Relaxed structures: TaVIr2

The Ta and V atoms of TaVIr2 were arranged in different patterns on the sites that they share. All patterns used one cell of 16 atoms with 8 of these sites, and the atoms and the lattice relaxed.

TaVIr2 (P4/mmm), P4/mmm order with 0% unlike pairs, relaxed in r2SCAN (VASP):
{"group": "P4/mmm", "cell": {"a": 2.824, "c": 7.412}, "sites": [["Ir", "2h", 0.5, 0.5, 0.27], ["Ta", "1a", 0, 0, 0], ["V", "1b", 0, 0, 0.5]]}

TaVIr2 (P4/mmm), P4/mmm order with 0% unlike pairs, relaxed in PBEsol (VASP):
{"group": "P4/mmm", "cell": {"a": 2.802, "c": 7.4}, "sites": [["Ir", "2h", 0.5, 0.5, 0.2691], ["Ta", "1a", 0, 0, 0], ["V", "1b", 0, 0, 0.5]]}

TaVIr2 (I4/mmm), relaxed in r2SCAN (VASP):
{"group": "I4/mmm", "cell": {"a": 3.975, "c": 7.52}, "sites": [["Ir", "4d", 0, 0.5, 0.25], ["Ta", "2a", 0, 0, 0], ["V", "2b", 0, 0, 0.5]]}

TaVIr2 (I4/mmm), relaxed in PBEsol (VASP):
{"group": "I4/mmm", "cell": {"a": 3.941, "c": 7.52}, "sites": [["Ir", "4d", 0, 0.5, 0.25], ["Ta", "2a", 0, 0, 0], ["V", "2b", 0, 0, 0.5]]}

TaVIr2 (P4/mmm), P4/mmm order with 100% unlike pairs, relaxed in r2SCAN (VASP):
{"group": "P4/mmm", "cell": {"a": 3.973, "c": 3.76}, "sites": [["Ir", "2e", 0, 0.5, 0.5], ["Ta", "1a", 0, 0, 0], ["V", "1c", 0.5, 0.5, 0]]}

TaVIr2 (P4/mmm), P4/mmm order with 100% unlike pairs, relaxed in PBEsol (VASP):
{"group": "P4/mmm", "cell": {"a": 3.94, "c": 3.759}, "sites": [["Ir", "2e", 0, 0.5, 0.5], ["Ta", "1a", 0, 0, 0], ["V", "1c", 0.5, 0.5, 0]]}

TaVIr2 (I4mm), relaxed in PBEsol (VASP):
{"group": "I4mm", "cell": {"a": 5.592, "c": 14.932}, "sites": [["Ir", "8c", 0.2426, 0.2426, 0.6297], ["Ir", "8c", 0.2492, 0.2492, 0.8703], ["Ta", "2a", 0, 0, 0.0032], ["Ta", "2a", 0, 0, 0.2473], ["Ta", "4b", 0, 0.5, 0.4997], ["V", "2a", 0, 0, 0.4971], ["V", "2a", 0, 0, 0.7529], ["V", "4b", 0, 0.5, 0.2502]]}
